Relaxed structures: WMoTe4

Sheets with different numbers of (100) layers were taken from layered WMoTe4, stacked as in the bulk. Indices refer to the conventional cell of the ordered crystal (Cm). On the hexagonal axes of the simpler crystal in which Mo and W aren't told apart, (100) is of the type {0001}. Each sheet stands free in vacuum, and its atoms and in-plane lattice relaxed.

A sheet of WMoTe4 (Cm), 1 layer, relaxed in PBE+D3(BJ):
6
Lattice="6.0768 0 0 0 3.5075 0 0 0 16.6334" pbc="T T F"
Te 4.056 0 6.496
Te 1.009 1.754 6.494
Mo 0.003 0 8.315
W 3.034 1.754 8.315
Te 4.056 0 10.134
Te 1.009 1.754 10.135

A sheet of WMoTe4 (Cm), 2 layers, relaxed in PBE+D3(BJ):
12
Lattice="6.0769 0 0 0 3.5079 0 0 0 23.4955" pbc="T T F"
Te 4.055 0 6.488
Te 1.007 1.754 6.486
Mo 0.004 0 8.304
W 3.032 1.754 8.304
Te 4.055 0 10.121
Te 1.008 1.754 10.126
Te 6.072 0 13.37
Te 3.042 1.754 13.37
W 2.02 0 15.185
Mo 5.067 1.754 15.186
Te 6.072 0 17.006
Te 3.042 1.754 17.004

A sheet of WMoTe4 (Cm), 3 layers, relaxed in PBE+D3(BJ):
18
Lattice="6.0771 0 0 0 3.5081 0 0 0 30.3575" pbc="T T F"
Te 4.054 0 6.483
Te 1.006 1.754 6.481
Mo 0.002 0 8.299
W 3.031 1.754 8.299
Te 4.053 0 10.115
Te 1.007 1.754 10.121
Te 6.071 0 13.361
Te 3.041 1.754 13.362
W 2.018 0 15.173
Mo 5.067 1.754 15.175
Te 6.071 0 16.996
Te 3.041 1.754 16.99
Te 2.029 0 20.238
Te 5.059 1.754 20.238
Mo 4.054 0 22.054
W 1.007 1.754 22.052
Te 2.029 0 23.872
Te 5.059 1.754 23.874
